Relaxed structures: AgCoAl

Films of AgCoAl with (110) faces were cut to different thicknesses. Each has the bulk's composition, and bare surfaces. The in-plane lattice was held at the bulk's, and all atoms relaxed.

The (110) surface of AgCoAl (I4mm), 6.1 Å film, relaxed in PBEsol:
9
Lattice="4.0786 0 0 -2.0393 4.8318 0 0 0 17.0786" pbc="T T F"
Al 0 1.376 6.428
Ag 2.039 3.216 6.443
Co 2.039 0.191 6.702
Co 0 0.183 8.539
Al 2.039 1.532 8.539
Ag 0 3.216 8.539
Co 2.039 0.191 10.377
Ag 2.039 3.216 10.635
Al 0 1.376 10.651

The (110) surface of AgCoAl (I4mm), 8.2 Å film, relaxed in PBEsol:
12
Lattice="4.0786 0 0 -2.0393 4.8318 0 0 0 19.1179" pbc="T T F"
Al 0 1.415 6.407
Ag 2.039 3.199 6.468
Co 2.039 0.206 6.669
Co 0 0.174 8.486
Ag 0 3.236 8.543
Al 2.039 1.433 8.592
Al 0 1.433 10.526
Co 2.039 0.174 10.632
Ag 2.039 3.236 10.575
Co 0 0.206 12.449
Ag 0 3.199 12.65
Al 2.039 1.415 12.711

The (110) surface of AgCoAl (I4mm), 10.2 Å film, relaxed in PBEsol:
15
Lattice="4.0786 0 0 -2.0393 4.8318 0 0 0 21.1572" pbc="T T F"
Al 0 1.411 6.414
Ag 2.039 3.205 6.471
Co 2.039 0.2 6.674
Co 0 0.181 8.495
Ag 0 3.226 8.548
Al 2.039 1.454 8.579
Co 2.039 0.178 10.579
Al 0 1.376 10.579
Ag 2.039 3.253 10.579
Al 2.039 1.454 12.578
Ag 0 3.226 12.609
Co 0 0.181 12.662
Co 2.039 0.2 14.483
Al 0 1.411 14.743
Ag 2.039 3.205 14.686

The (110) surface of AgCoAl (I4mm), 12.2 Å film, relaxed in PBEsol:
18
Lattice="4.0786 0 0 -2.0393 4.8318 0 0 0 23.1965" pbc="T T F"
Al 0 1.408 6.414
Ag 2.039 3.207 6.467
Co 2.039 0.201 6.677
Co 0 0.181 8.494
Ag 0 3.233 8.55
Al 2.039 1.458 8.579
Co 2.039 0.183 10.572
Al 0 1.386 10.57
Ag 2.039 3.238 10.586
Co 0 0.183 12.624
Al 2.039 1.386 12.627
Ag 0 3.238 12.611
Al 0 1.458 14.618
Ag 2.039 3.233 14.647
Co 2.039 0.181 14.703
Co 0 0.201 16.519
Ag 0 3.207 16.729
Al 2.039 1.408 16.782
